Relaxed structures: WMoSi4

In WMoSi4, every Mo atom was replaced by V, Nb or Ta. Each began in the structure of WMoSi4, and the atoms and the lattice relaxed within its symmetry.

WTaSi4 (Cmmm), relaxed in PBE (VASP):
{"group": "Cmmm", "cell": {"a": 4.608, "b": 8.021, "c": 4.609}, "sites": [["Si", "4i", 0, 0.3335, 0], ["Si", "4j", 0, 0.1667, 0.5], ["Ta", "2c", 0, 0.5, 0.5], ["W", "2a", 0, 0, 0]]}
